Relaxed structures: YAl

In YAl, one Y atom in 16 was replaced by Sr or Ta. All runs used one cell of 32 atoms, in which the atoms and the lattice relaxed.

YAl (Pm-3m), relaxed in MS0 (VASP):
{"group": "Pm-3m", "cell": {"a": 3.588}, "sites": [["Al", "1b", 0.5, 0.5, 0.5], ["Y", "1a", 0, 0, 0]]}

Sr substituting for Y in YAl (Pm-3m), 1 in 16, relaxed in r2SCAN (VASP):
{"group": "Fm-3m", "cell": {"a": 14.466}, "sites": [["Al", "32f", 0.1254, 0.1254, 0.3746], ["Al", "32f", 0.1276, 0.1276, 0.1276], ["Sr", "4a", 0, 0, 0], ["Y", "4b", 0, 0, 0.5], ["Y", "8c", 0.25, 0.25, 0.25], ["Y", "24d", 0, 0.25, 0.25], ["Y", "24e", 0, 0, 0.2491]]}

Sr substituting for Y in YAl (Pm-3m), 1 in 16, relaxed in PBEsol (VASP):
{"group": "Fm-3m", "cell": {"a": 14.313}, "sites": [["Al", "32f", 0.1253, 0.1253, 0.3747], ["Al", "32f", 0.1273, 0.1273, 0.1273], ["Sr", "4a", 0, 0, 0], ["Y", "4b", 0, 0, 0.5], ["Y", "8c", 0.25, 0.25, 0.25], ["Y", "24d", 0, 0.25, 0.25], ["Y", "24e", 0, 0, 0.2494]]}

Sr substituting for Y in YAl (Pm-3m), 1 in 16, relaxed in MS0 (VASP):
{"group": "Fm-3m", "cell": {"a": 14.419}, "sites": [["Al", "32f", 0.1255, 0.1255, 0.3745], ["Al", "32f", 0.1275, 0.1275, 0.1275], ["Sr", "4a", 0, 0, 0], ["Y", "4b", 0, 0, 0.5], ["Y", "8c", 0.25, 0.25, 0.25], ["Y", "24d", 0, 0.25, 0.25], ["Y", "24e", 0, 0, 0.2493]]}

Ta substituting for Y in YAl (Pm-3m), 1 in 16, relaxed in r2SCAN (VASP):
{"group": "Fm-3m", "cell": {"a": 14.296}, "sites": [["Al", "32f", 0.1182, 0.1182, 0.1182], ["Al", "32f", 0.1241, 0.1241, 0.3759], ["Ta", "4a", 0, 0, 0], ["Y", "4b", 0, 0, 0.5], ["Y", "8c", 0.25, 0.25, 0.25], ["Y", "24d", 0, 0.25, 0.25], ["Y", "24e", 0, 0, 0.2484]]}

Ta substituting for Y in YAl (Pm-3m), 1 in 16, relaxed in PBEsol (VASP):
{"group": "Fm-3m", "cell": {"a": 14.152}, "sites": [["Al", "32f", 0.119, 0.119, 0.119], ["Al", "32f", 0.1243, 0.1243, 0.3757], ["Ta", "4a", 0, 0, 0], ["Y", "4b", 0, 0, 0.5], ["Y", "8c", 0.25, 0.25, 0.25], ["Y", "24d", 0, 0.25, 0.25], ["Y", "24e", 0, 0, 0.2486]]}

Ta substituting for Y in YAl (Pm-3m), 1 in 16, relaxed in MS0 (VASP):
{"group": "Fm-3m", "cell": {"a": 14.261}, "sites": [["Al", "32f", 0.1184, 0.1184, 0.1184], ["Al", "32f", 0.1241, 0.1241, 0.3759], ["Ta", "4a", 0, 0, 0], ["Y", "4b", 0, 0, 0.5], ["Y", "8c", 0.25, 0.25, 0.25], ["Y", "24d", 0, 0.25, 0.25], ["Y", "24e", 0, 0, 0.2483]]}
